Relaxed structures: CsRbGe2Cl6

A uniaxial stress strained CsRbGe2Cl6 along [100]. Positive strain is tensile. Indices refer to the conventional cell of the ordered crystal (Pm). The atoms and the rest of the lattice relaxed, so that the only stress is the imposed one.

CsRbGe2Cl6 (Pm), relaxed in PBE (VASP):
{"group": "Pm", "cell": {"a": 6.034, "b": 7.299, "c": 8.607, "beta": 108.22}, "sites": [["Cl", "1a", 0.6674, 0, 0.1297], ["Cl", "1b", 0.3351, 0.5, 0.889], ["Cl", "2c", 0.176, 0.2433, 0.3167], ["Cl", "2c", 0.8252, 0.2632, 0.6732], ["Cs", "1a", 0.3351, 0, 0.7025], ["Ge", "1a", 0.0574, 0, 0.1285], ["Ge", "1b", 0.9352, 0.5, 0.8687], ["Rb", "1b", 0.6674, 0.5, 0.3017]]}

CsRbGe2Cl6 (Pm), -1.6% uniaxial strain along [100], relaxed in PBEsol (GPAW):
{"group": "Pm", "cell": {"a": 5.734, "b": 7.066, "c": 7.978, "beta": 106.12}, "sites": [["Cl", "1a", 0.6665, 0, 0.1347], ["Cl", "1b", 0.3375, 0.5, 0.8847], ["Cl", "2c", 0.1853, 0.2471, 0.3092], ["Cl", "2c", 0.8148, 0.2608, 0.6806], ["Cs", "1a", 0.3232, 0, 0.7035], ["Ge", "1a", 0.0625, 0, 0.1109], ["Ge", "1b", 0.9306, 0.5, 0.8877], ["Rb", "1b", 0.6794, 0.5, 0.299]]}

CsRbGe2Cl6 (Pm), -0.8% uniaxial strain along [100], relaxed in PBEsol (GPAW):
{"group": "Pm", "cell": {"a": 5.783, "b": 7.04, "c": 7.968, "beta": 106.3}, "sites": [["Cl", "1a", 0.67, 0, 0.135], ["Cl", "1b", 0.334, 0.5, 0.8841], ["Cl", "2c", 0.186, 0.248, 0.309], ["Cl", "2c", 0.8142, 0.2597, 0.6809], ["Cs", "1a", 0.3224, 0, 0.7037], ["Ge", "1a", 0.0622, 0, 0.1104], ["Ge", "1b", 0.931, 0.5, 0.8881], ["Rb", "1b", 0.6799, 0.5, 0.2988]]}

CsRbGe2Cl6 (Pm), +0.8% uniaxial strain along [100], relaxed in PBEsol (GPAW):
{"group": "Pm", "cell": {"a": 5.876, "b": 6.995, "c": 7.948, "beta": 106.6}, "sites": [["Cl", "1a", 0.6754, 0, 0.1367], ["Cl", "1b", 0.3283, 0.5, 0.883], ["Cl", "2c", 0.1861, 0.2494, 0.3091], ["Cl", "2c", 0.8145, 0.2577, 0.6806], ["Cs", "1a", 0.3228, 0, 0.7048], ["Ge", "1a", 0.0602, 0, 0.1101], ["Ge", "1b", 0.9324, 0.5, 0.8881], ["Rb", "1b", 0.6796, 0.5, 0.2979]]}

CsRbGe2Cl6 (Pm), +1.6% uniaxial strain along [100], relaxed in PBEsol (GPAW):
{"group": "Pm", "cell": {"a": 5.923, "b": 6.976, "c": 7.939, "beta": 106.76}, "sites": [["Cl", "1a", 0.6781, 0, 0.1373], ["Cl", "1b", 0.3256, 0.5, 0.8825], ["Cl", "2c", 0.1861, 0.2499, 0.3092], ["Cl", "2c", 0.8146, 0.2568, 0.6806], ["Cs", "1a", 0.3229, 0, 0.7052], ["Ge", "1a", 0.0595, 0, 0.1099], ["Ge", "1b", 0.933, 0.5, 0.8881], ["Rb", "1b", 0.6794, 0.5, 0.2975]]}

CsRbGe2Cl6 (Pm), +1.6% uniaxial strain along [100], relaxed in PBE (VASP):
{"group": "Pm", "cell": {"a": 6.132, "b": 7.254, "c": 8.585, "beta": 108.59}, "sites": [["Cl", "1a", 0.6726, 0, 0.1315], ["Cl", "1b", 0.33, 0.5, 0.8876], ["Cl", "2c", 0.1764, 0.2445, 0.3168], ["Cl", "2c", 0.825, 0.2615, 0.6731], ["Cs", "1a", 0.3349, 0, 0.7031], ["Ge", "1a", 0.0555, 0, 0.128], ["Ge", "1b", 0.9368, 0.5, 0.8689], ["Rb", "1b", 0.6675, 0.5, 0.3012]]}

CsRbGe2Cl6 (Pm), +1.6% uniaxial strain along [100], other dimensions held, relaxed in PBEsol (GPAW):
{"group": "Pm", "cell": {"a": 5.923, "b": 7.017, "c": 7.966, "beta": 106.67}, "sites": [["Cl", "1a", 0.6776, 0, 0.1359], ["Cl", "1b", 0.3261, 0.5, 0.8834], ["Cl", "2c", 0.1848, 0.249, 0.3088], ["Cl", "2c", 0.8158, 0.2578, 0.6812], ["Cs", "1a", 0.3236, 0, 0.7045], ["Ge", "1a", 0.0598, 0, 0.1102], ["Ge", "1b", 0.9331, 0.5, 0.8879], ["Rb", "1b", 0.6786, 0.5, 0.2982]]}
